Relaxed structures: Al8P4Sb3As

One point defect at a time was put into Al8P4Sb3As: Al-on-P antisite (site 2 of 2); Sb vacancy. The perfect cell has 32 atoms. Its lattice was held, and the atoms relaxed.

A neutral Al-on-P antisite (site 2 of 2) in Al8P4Sb3As (R3m), 32-atom cell, spin-polarized, relaxed in PBEsol (VASP):
{"group": "R3m", "cell": {"a": 8.131, "c": 40.008}, "sites": [["Al", "3a", 0, 0, 0.0022], ["Al", "3a", 0, 0, 0.1788], ["Al", "3a", 0, 0, 0.2426], ["Al", "3a", 0, 0, 0.5018], ["Al", "3a", 0, 0, 0.7425], ["Al", "9b", 0.0042, 0.5021, 0.0038], ["Al", "9b", 0.0229, 0.5114, 0.5046], ["Al", "9b", 0.1732, 0.3464, 0.081], ["Al", "9b", 0.1737, 0.3474, 0.5809], ["As", "3a", 0, 0, 0.4385], ["As", "3a", 0, 0, 0.9387], ["P", "3a", 0, 0, 0.6843], ["P", "9b", 0.0001, 0.5, 0.6881], ["P", "9b", 0.0025, 0.5013, 0.1884], ["Sb", "9b", 0.0036, 0.5018, 0.9381], ["Sb", "9b", 0.0057, 0.5029, 0.4386]]}

A neutral Sb vacancy in Al8P4Sb3As (R3m), 32-atom cell, spin-polarized, relaxed in PBEsol (VASP):
31
Lattice="-8.1314 0 0 -4.0657 7.042 0 4.0657 -2.3473 -13.3361" pbc="T T T"
Al -2.029 1.172 -13.258
Al -6.088 1.155 -13.19
Al -4.044 4.695 -13.19
Al -8.09 4.671 -13.021
P -4.061 0.017 -12.462
P 0.003 -0.002 -12.495
P -2.046 3.509 -12.462
P -6.008 3.469 -12.425
Al -0.01 0.006 -10.084
Al -4.277 0.258 -10.055
Al -5.489 3.169 -10.064
Al -2.362 3.576 -10.055
Sb -2.136 -1.272 -9.283
Sb 0.033 2.485 -9.283
As 1.969 -1.137 -9.185
Al -8.132 2.398 -6.657
Al -6.143 5.844 -6.657
Al -10.158 5.865 -6.678
Al -4.066 2.347 -6.268
P -6.125 1.184 -5.893
P -2.011 1.161 -5.934
P -8.145 4.703 -5.868
P -4.088 4.713 -5.893
Al -2 1.155 -3.535
Al -6.107 1.285 -3.471
Al -4.167 4.646 -3.471
Al -8.063 4.655 -3.486
Sb -4.065 0.011 -2.507
As -6.119 3.533 -2.493
Sb -2.042 3.515 -2.507
Sb 0.027 -0.016 -2.409
